Relaxed structures: PdPbS

Superlattices of PdPbS and PdPbSe were built with (100) interfaces. Each has n planes of S and then n of Se, and n was varied. Indices refer to the conventional cell of the ordered crystal (Pca21). Each stands free: its atoms and lattice relaxed, so the two kinds of layer share one in-plane lattice. The two pure crystals are given unstrained, in the same structure.

Pd2Pb2SeS (Pc), 2 + 2 superlattice, relaxed in PBEsol (VASP):
{"group": "Pc", "cell": {"a": 6.206, "b": 6.352, "c": 6.379, "beta": 91.3}, "sites": [["Pb", "2a", 0.3675, 0.1183, 0.1272], ["Pb", "2a", 0.6409, 0.3777, 0.6175], ["Pd", "2a", 0.2196, 0.2634, 0.4958], ["Pd", "2a", 0.7773, 0.2212, 0.0035], ["S", "2a", 0.8703, 0.1231, 0.3658], ["Se", "2a", 0.1245, 0.3765, 0.8596]]}

Pd2Pb2SeS (P21), 4 + 4 superlattice, relaxed in PBEsol (VASP):
{"group": "P2_1", "cell": {"a": 6.207, "b": 6.373, "c": 12.699, "beta": 90.03}, "sites": [["Pb", "2a", 0.3597, 0.1229, 0.5602], ["Pb", "2a", 0.3623, 0.6237, 0.68], ["Pb", "2a", 0.3639, 0.6202, 0.1907], ["Pb", "2a", 0.3658, 0.1215, 0.0699], ["Pd", "2a", 0.215, 0.5025, 0.486], ["Pd", "2a", 0.2184, 0.9962, 0.7543], ["Pd", "2a", 0.2239, 0.0032, 0.2668], ["Pd", "2a", 0.2289, 0.4972, 0.9934], ["S", "2a", 0.1257, 0.8637, 0.4377], ["S", "2a", 0.1276, 0.3635, 0.3141], ["Se", "2a", 0.1263, 0.3622, 0.813], ["Se", "2a", 0.1281, 0.862, 0.9358]]}

PdPbSe (Pca21), relaxed in PBEsol (VASP):
{"group": "Pca2_1", "cell": {"a": 6.428, "b": 6.285, "c": 6.454}, "sites": [["Pb", "4a", 0.1318, 0.3661, 0.8756], ["Pd", "4a", 0.017, 0.7726, 0.0017], ["Se", "4a", 0.1278, 0.8728, 0.638]]}
